Relaxed structures: HfTiCu

In HfTiCu, one Hf atom in 8 was replaced by Zr or Ta. All runs used one cell of 24 atoms, in which the atoms and the lattice relaxed.

HfTiCu (P4/mmm), relaxed in PBEsol (our DFT code):
{"group": "P4/mmm", "cell": {"a": 3.046, "c": 10.65}, "sites": [["Cu", "1b", 0, 0, 0.5], ["Cu", "1c", 0.5, 0.5, 0], ["Hf", "2h", 0.5, 0.5, 0.3322], ["Ti", "2g", 0, 0, 0.1489]]}

HfTiCu (P4/mmm), relaxed in SG4 (VASP):
{"group": "P4/mmm", "cell": {"a": 3.05, "c": 10.669}, "sites": [["Cu", "1a", 0, 0, 0], ["Cu", "1d", 0.5, 0.5, 0.5], ["Hf", "2g", 0, 0, 0.3324], ["Ti", "2h", 0.5, 0.5, 0.1493]]}

HfTiCu (P4/mmm), relaxed in r2SCAN+D3(BJ)-ATM (our DFT code):
{"group": "P4/mmm", "cell": {"a": 3.053, "c": 10.742}, "sites": [["Cu", "1a", 0, 0, 0], ["Cu", "1d", 0.5, 0.5, 0.5], ["Hf", "2g", 0, 0, 0.3327], ["Ti", "2h", 0.5, 0.5, 0.1491]]}

HfTiCu (P4/mmm), relaxed in HSE06 (our DFT code):
{"group": "P4/mmm", "cell": {"a": 3.068, "c": 10.932}, "sites": [["Cu", "1a", 0, 0, 0], ["Cu", "1d", 0.5, 0.5, 0.5], ["Hf", "2g", 0, 0, 0.3304], ["Ti", "2h", 0.5, 0.5, 0.1513]]}

Zr substituting for Hf in HfTiCu (P4/mmm), 1 in 8, relaxed in r2SCAN (our DFT code):
{"group": "I4mm", "cell": {"a": 6.136, "c": 21.574}, "sites": [["Cu", "2a", 0, 0, 0.5002], ["Cu", "2a", 0, 0, 0.9996], ["Cu", "4b", 0, 0.5, 0.4999], ["Cu", "8c", 0.246, 0.246, 0.7508], ["Hf", "2a", 0, 0, 0.3333], ["Hf", "2a", 0, 0, 0.6657], ["Hf", "2a", 0, 0, 0.8345], ["Hf", "4b", 0, 0.5, 0.1662], ["Hf", "4b", 0, 0.5, 0.3336], ["Ti", "8c", 0.2493, 0.2493, 0.574], ["Ti", "8c", 0.2495, 0.2495, 0.4253], ["Zr", "2a", 0, 0, 0.1669]]}

Zr substituting for Hf in HfTiCu (P4/mmm), 1 in 8, relaxed in PBEsol (our DFT code):
{"group": "I4mm", "cell": {"a": 6.098, "c": 21.302}, "sites": [["Cu", "2a", 0, 0, 0.5002], ["Cu", "2a", 0, 0, 0.9997], ["Cu", "4b", 0, 0.5, 0.4999], ["Cu", "8c", 0.2465, 0.2465, 0.7506], ["Hf", "2a", 0, 0, 0.3336], ["Hf", "2a", 0, 0, 0.6655], ["Hf", "2a", 0, 0, 0.8346], ["Hf", "4b", 0, 0.5, 0.166], ["Hf", "4b", 0, 0.5, 0.3338], ["Ti", "8c", 0.2494, 0.2494, 0.5739], ["Ti", "8c", 0.2496, 0.2496, 0.4255], ["Zr", "2a", 0, 0, 0.1667]]}

Zr substituting for Hf in HfTiCu (P4/mmm), 1 in 8, relaxed in SG4 (VASP):
{"group": "I4mm", "cell": {"a": 6.106, "c": 21.345}, "sites": [["Cu", "2a", 0, 0, 0.5004], ["Cu", "2a", 0, 0, 0.9994], ["Cu", "4b", 0, 0.5, 0.4999], ["Cu", "8c", 0.2458, 0.2458, 0.7506], ["Hf", "2a", 0, 0, 0.3333], ["Hf", "2a", 0, 0, 0.6655], ["Hf", "2a", 0, 0, 0.8347], ["Hf", "4b", 0, 0.5, 0.1661], ["Hf", "4b", 0, 0.5, 0.3337], ["Ti", "8c", 0.2493, 0.2493, 0.4253], ["Ti", "8c", 0.2496, 0.2496, 0.5741], ["Zr", "2a", 0, 0, 0.1668]]}

Zr substituting for Hf in HfTiCu (P4/mmm), 1 in 8, relaxed in r2SCAN+D3(BJ)-ATM (our DFT code):
{"group": "I4mm", "cell": {"a": 6.113, "c": 21.482}, "sites": [["Cu", "2a", 0, 0, 0.5003], ["Cu", "2a", 0, 0, 0.9995], ["Cu", "4b", 0, 0.5, 0.4999], ["Cu", "8c", 0.2459, 0.2459, 0.7507], ["Hf", "2a", 0, 0, 0.3333], ["Hf", "2a", 0, 0, 0.6656], ["Hf", "2a", 0, 0, 0.8346], ["Hf", "4b", 0, 0.5, 0.1661], ["Hf", "4b", 0, 0.5, 0.3336], ["Ti", "8c", 0.2494, 0.2494, 0.4254], ["Ti", "8c", 0.2494, 0.2494, 0.5739], ["Zr", "2a", 0, 0, 0.1669]]}

Zr substituting for Hf in HfTiCu (P4/mmm), 1 in 8, relaxed in HSE06 (our DFT code):
{"group": "I4mm", "cell": {"a": 6.142, "c": 21.862}, "sites": [["Cu", "2a", 0, 0, 0.0003], ["Cu", "2a", 0, 0, 0.4997], ["Cu", "4b", 0, 0.5, 0], ["Cu", "8c", 0.2484, 0.2484, 0.7505], ["Hf", "2a", 0, 0, 0.335], ["Hf", "2a", 0, 0, 0.665], ["Hf", "2a", 0, 0, 0.8351], ["Hf", "4b", 0, 0.5, 0.1649], ["Hf", "4b", 0, 0.5, 0.3348], ["Ti", "8c", 0.2489, 0.2489, 0.5751], ["Ti", "8c", 0.2498, 0.2498, 0.9244], ["Zr", "2a", 0, 0, 0.1654]]}

Ta substituting for Hf in HfTiCu (P4/mmm), 1 in 8, relaxed in r2SCAN (our DFT code):
{"group": "I4mm", "cell": {"a": 6.113, "c": 21.477}, "sites": [["Cu", "2a", 0, 0, 0.0053], ["Cu", "2a", 0, 0, 0.4972], ["Cu", "4b", 0, 0.5, 0.0014], ["Cu", "8c", 0.2317, 0.2317, 0.2481], ["Hf", "2a", 0, 0, 0.3366], ["Hf", "2a", 0, 0, 0.6701], ["Hf", "2a", 0, 0, 0.8297], ["Hf", "4b", 0, 0.5, 0.1673], ["Hf", "4b", 0, 0.5, 0.3328], ["Ta", "2a", 0, 0, 0.1605], ["Ti", "8c", 0.2456, 0.2456, 0.9258], ["Ti", "8c", 0.2468, 0.2468, 0.5756]]}

Ta substituting for Hf in HfTiCu (P4/mmm), 1 in 8, relaxed in PBEsol (our DFT code):
{"group": "I4mm", "cell": {"a": 6.078, "c": 21.21}, "sites": [["Cu", "2a", 0, 0, 0.0066], ["Cu", "2a", 0, 0, 0.4957], ["Cu", "4b", 0, 0.5, 0.0012], ["Cu", "8c", 0.2293, 0.2293, 0.2482], ["Hf", "2a", 0, 0, 0.3379], ["Hf", "2a", 0, 0, 0.6707], ["Hf", "2a", 0, 0, 0.8291], ["Hf", "4b", 0, 0.5, 0.1672], ["Hf", "4b", 0, 0.5, 0.333], ["Ta", "2a", 0, 0, 0.1596], ["Ti", "8c", 0.2441, 0.2441, 0.926], ["Ti", "8c", 0.2456, 0.2456, 0.5753]]}

Ta substituting for Hf in HfTiCu (P4/mmm), 1 in 8, relaxed in SG4 (VASP):
{"group": "I4mm", "cell": {"a": 6.085, "c": 21.261}, "sites": [["Cu", "2a", 0, 0, 0.0056], ["Cu", "2a", 0, 0, 0.4965], ["Cu", "4b", 0, 0.5, 0.0012], ["Cu", "8c", 0.2314, 0.2314, 0.2483], ["Hf", "2a", 0, 0, 0.3371], ["Hf", "2a", 0, 0, 0.6702], ["Hf", "2a", 0, 0, 0.8295], ["Hf", "4b", 0, 0.5, 0.1672], ["Hf", "4b", 0, 0.5, 0.333], ["Ta", "2a", 0, 0, 0.1601], ["Ti", "8c", 0.2449, 0.2449, 0.9258], ["Ti", "8c", 0.2464, 0.2464, 0.5755]]}

Ta substituting for Hf in HfTiCu (P4/mmm), 1 in 8, relaxed in r2SCAN+D3(BJ)-ATM (our DFT code):
{"group": "I4mm", "cell": {"a": 6.091, "c": 21.389}, "sites": [["Cu", "2a", 0, 0, 0.0054], ["Cu", "2a", 0, 0, 0.497], ["Cu", "4b", 0, 0.5, 0.0014], ["Cu", "8c", 0.2318, 0.2318, 0.2481], ["Hf", "2a", 0, 0, 0.3368], ["Hf", "2a", 0, 0, 0.6701], ["Hf", "2a", 0, 0, 0.8297], ["Hf", "4b", 0, 0.5, 0.1673], ["Hf", "4b", 0, 0.5, 0.3328], ["Ta", "2a", 0, 0, 0.1604], ["Ti", "8c", 0.2454, 0.2454, 0.9259], ["Ti", "8c", 0.2466, 0.2466, 0.5754]]}

Ta substituting for Hf in HfTiCu (P4/mmm), 1 in 8, relaxed in HSE06 (our DFT code):
{"group": "I4mm", "cell": {"a": 6.119, "c": 21.767}, "sites": [["Cu", "2a", 0, 0, 0.0025], ["Cu", "2a", 0, 0, 0.4998], ["Cu", "4b", 0, 0.5, 0.0014], ["Cu", "8c", 0.2379, 0.2379, 0.2482], ["Hf", "2a", 0, 0, 0.336], ["Hf", "2a", 0, 0, 0.6674], ["Hf", "2a", 0, 0, 0.8323], ["Hf", "4b", 0, 0.5, 0.1662], ["Hf", "4b", 0, 0.5, 0.3343], ["Ta", "2a", 0, 0, 0.1603], ["Ti", "8c", 0.248, 0.248, 0.9248], ["Ti", "8c", 0.2489, 0.2489, 0.5764]]}
